Relaxed structures: Cd2Sb2O7

Biaxial strain was applied to Cd2Sb2O7 in the (001) plane. Positive strain is tensile. Indices refer to the conventional cell of the ordered crystal (Fd-3m). The atoms and the rest of the lattice relaxed, so that the only stress is the imposed one.

Cd2Sb2O7 (Fd-3m), relaxed in PBE (VASP):
{"group": "Fd-3m", "origin": 2, "cell": {"a": 10.446}, "sites": [["Cd", "16d", 0, 0, 0.5], ["O", "8b", 0.125, 0.125, 0.625], ["O", "48f", 0.0738, 0.375, 0.375], ["Sb", "16c", 0, 0, 0]]}

Cd2Sb2O7 (Fd-3m), -1% biaxial strain in the (001) plane, relaxed in PBE (VASP):
{"group": "I4_1/amd", "origin": 2, "cell": {"a": 7.312, "c": 10.529}, "sites": [["Cd", "8d", 0, 0, 0.5], ["O", "4b", 0, 0.25, 0.375], ["O", "8e", 0, 0.25, 0.074], ["O", "16g", 0.1992, 0.0508, 0.875], ["Sb", "8c", 0, 0, 0]]}

Cd2Sb2O7 (Fd-3m), -2% biaxial strain in the (001) plane, relaxed in PBE (VASP):
{"group": "I4_1/amd", "origin": 2, "cell": {"a": 7.239, "c": 10.614}, "sites": [["Cd", "8d", 0, 0, 0.5], ["O", "4b", 0, 0.25, 0.375], ["O", "8e", 0, 0.25, 0.0743], ["O", "16g", 0.1996, 0.0504, 0.875], ["Sb", "8c", 0, 0, 0]]}

Cd2Sb2O7 (Fd-3m), -3% biaxial strain in the (001) plane, relaxed in PBE (VASP):
{"group": "I4_1/amd", "origin": 2, "cell": {"a": 7.165, "c": 10.702}, "sites": [["Cd", "8d", 0, 0, 0.5], ["O", "4b", 0, 0.25, 0.375], ["O", "8e", 0, 0.25, 0.0746], ["O", "16g", 0.1999, 0.0501, 0.875], ["Sb", "8c", 0, 0, 0]]}

Cd2Sb2O7 (Fd-3m), -3% biaxial strain in the (001) plane, other dimensions held, relaxed in PBE (VASP):
{"group": "I4_1/amd", "origin": 2, "cell": {"a": 7.165, "c": 10.446}, "sites": [["Cd", "8d", 0, 0, 0.5], ["O", "4b", 0, 0.25, 0.375], ["O", "8e", 0, 0.25, 0.0757], ["O", "16g", 0.2006, 0.0494, 0.875], ["Sb", "8c", 0, 0, 0]]}
